Relaxed structures: YSi2

Biaxial strain was applied to YSi2 in the (110) plane. Positive strain is tensile. The atoms and the rest of the lattice relaxed, so that the only stress is the imposed one.

YSi2 (I41/amd), relaxed in vdW-DF3-opt2 (Quantum ESPRESSO):
{"group": "I4_1/amd", "origin": 2, "cell": {"a": 3.914, "c": 14.947}, "sites": [["Si", "8e", 0, 0.25, 0.794], ["Y", "4b", 0, 0.25, 0.375]]}

YSi2 (I41/amd), -0.5% biaxial strain in the (110) plane, relaxed in r2SCAN (our DFT code):
{"group": "Fddd", "origin": 2, "cell": {"a": 5.596, "b": 5.645, "c": 14.48}, "sites": [["Si", "16g", 0.125, 0.125, 0.0426], ["Y", "8b", 0.125, 0.125, 0.625]]}

YSi2 (I41/amd), -0.5% biaxial strain in the (110) plane, relaxed in PBEsol (our DFT code):
{"group": "Fddd", "origin": 2, "cell": {"a": 5.511, "b": 5.557, "c": 14.564}, "sites": [["Si", "16g", 0.125, 0.125, 0.0433], ["Y", "8b", 0.125, 0.125, 0.625]]}

YSi2 (I41/amd), -0.5% biaxial strain in the (110) plane, relaxed in LDA (VASP):
{"group": "Fddd", "origin": 2, "cell": {"a": 5.459, "b": 5.504, "c": 14.565}, "sites": [["Si", "16g", 0.125, 0.125, 0.0435], ["Y", "8b", 0.125, 0.125, 0.625]]}

YSi2 (I41/amd), -0.5% biaxial strain in the (110) plane, relaxed in vdW-DF3-opt2 (Quantum ESPRESSO):
{"group": "Fddd", "origin": 2, "cell": {"a": 5.508, "b": 5.551, "c": 14.871}, "sites": [["Si", "16g", 0.125, 0.125, 0.0439], ["Y", "8b", 0.125, 0.125, 0.625]]}

YSi2 (I41/amd), -0.5% biaxial strain in the (110) plane, relaxed in HSE06 (our DFT code):
{"group": "Fddd", "origin": 2, "cell": {"a": 5.503, "b": 5.544, "c": 14.91}, "sites": [["Si", "16g", 0.125, 0.125, 0.0435], ["Y", "8b", 0.125, 0.125, 0.625]]}

YSi2 (I41/amd), +0.5% biaxial strain in the (110) plane, relaxed in r2SCAN (our DFT code):
{"group": "Fddd", "origin": 2, "cell": {"a": 5.605, "b": 5.652, "c": 14.625}, "sites": [["Si", "16g", 0.125, 0.125, 0.5428], ["Y", "8a", 0.125, 0.125, 0.125]]}

YSi2 (I41/amd), +0.5% biaxial strain in the (110) plane, relaxed in PBEsol (our DFT code):
{"group": "Fddd", "origin": 2, "cell": {"a": 5.521, "b": 5.566, "c": 14.711}, "sites": [["Si", "16g", 0.125, 0.125, 0.5435], ["Y", "8a", 0.125, 0.125, 0.125]]}

YSi2 (I41/amd), +0.5% biaxial strain in the (110) plane, relaxed in LDA (VASP):
{"group": "Fddd", "origin": 2, "cell": {"a": 5.47, "b": 5.514, "c": 14.711}, "sites": [["Si", "16g", 0.125, 0.125, 0.5438], ["Y", "8a", 0.125, 0.125, 0.125]]}

YSi2 (I41/amd), +0.5% biaxial strain in the (110) plane, relaxed in vdW-DF3-opt2 (Quantum ESPRESSO):
{"group": "Fddd", "origin": 2, "cell": {"a": 5.521, "b": 5.563, "c": 15.02}, "sites": [["Si", "16g", 0.125, 0.125, 0.5441], ["Y", "8a", 0.125, 0.125, 0.125]]}

YSi2 (I41/amd), +0.5% biaxial strain in the (110) plane, relaxed in HSE06 (our DFT code):
{"group": "Fddd", "origin": 2, "cell": {"a": 5.517, "b": 5.558, "c": 15.06}, "sites": [["Si", "16g", 0.125, 0.125, 0.5437], ["Y", "8a", 0.125, 0.125, 0.125]]}

YSi2 (I41/amd), +1% biaxial strain in the (110) plane, relaxed in r2SCAN (our DFT code):
{"group": "Fddd", "origin": 2, "cell": {"a": 5.587, "b": 5.681, "c": 14.698}, "sites": [["Si", "16g", 0.125, 0.125, 0.5429], ["Y", "8a", 0.125, 0.125, 0.125]]}

YSi2 (I41/amd), +1% biaxial strain in the (110) plane, relaxed in PBEsol (our DFT code):
{"group": "Fddd", "origin": 2, "cell": {"a": 5.505, "b": 5.594, "c": 14.784}, "sites": [["Si", "16g", 0.125, 0.125, 0.5437], ["Y", "8a", 0.125, 0.125, 0.125]]}

YSi2 (I41/amd), +1% biaxial strain in the (110) plane, relaxed in LDA (VASP):
{"group": "Fddd", "origin": 2, "cell": {"a": 5.456, "b": 5.542, "c": 14.784}, "sites": [["Si", "16g", 0.125, 0.125, 0.5439], ["Y", "8a", 0.125, 0.125, 0.125]]}

YSi2 (I41/amd), +1% biaxial strain in the (110) plane, relaxed in vdW-DF3-opt2 (Quantum ESPRESSO):
{"group": "Fddd", "origin": 2, "cell": {"a": 5.508, "b": 5.591, "c": 15.095}, "sites": [["Si", "16g", 0.125, 0.125, 0.5442], ["Y", "8a", 0.125, 0.125, 0.125]]}

YSi2 (I41/amd), +1% biaxial strain in the (110) plane, relaxed in HSE06 (our DFT code):
{"group": "Fddd", "origin": 2, "cell": {"a": 5.505, "b": 5.586, "c": 15.135}, "sites": [["Si", "16g", 0.125, 0.125, 0.5438], ["Y", "8a", 0.125, 0.125, 0.125]]}

YSi2 (I41/amd), +1% biaxial strain in the (110) plane, other dimensions held, relaxed in r2SCAN (our DFT code):
{"group": "Fddd", "origin": 2, "cell": {"a": 5.624, "b": 5.681, "c": 14.698}, "sites": [["Si", "16g", 0.125, 0.125, 0.5428], ["Y", "8a", 0.125, 0.125, 0.125]]}

YSi2 (I41/amd), +1% biaxial strain in the (110) plane, other dimensions held, relaxed in PBEsol (our DFT code):
{"group": "Fddd", "origin": 2, "cell": {"a": 5.538, "b": 5.594, "c": 14.784}, "sites": [["Si", "16g", 0.125, 0.125, 0.5436], ["Y", "8a", 0.125, 0.125, 0.125]]}

YSi2 (I41/amd), +1% biaxial strain in the (110) plane, other dimensions held, relaxed in LDA (VASP):
{"group": "Fddd", "origin": 2, "cell": {"a": 5.487, "b": 5.542, "c": 14.784}, "sites": [["Si", "16g", 0.125, 0.125, 0.5438], ["Y", "8a", 0.125, 0.125, 0.125]]}

YSi2 (I41/amd), +1% biaxial strain in the (110) plane, other dimensions held, relaxed in vdW-DF3-opt2 (Quantum ESPRESSO):
{"group": "Fddd", "origin": 2, "cell": {"a": 5.536, "b": 5.591, "c": 15.095}, "sites": [["Si", "16g", 0.125, 0.125, 0.5442], ["Y", "8a", 0.125, 0.125, 0.125]]}

YSi2 (I41/amd), +1% biaxial strain in the (110) plane, other dimensions held, relaxed in HSE06 (our DFT code):
{"group": "Fddd", "origin": 2, "cell": {"a": 5.531, "b": 5.586, "c": 15.135}, "sites": [["Si", "16g", 0.125, 0.125, 0.5437], ["Y", "8a", 0.125, 0.125, 0.125]]}
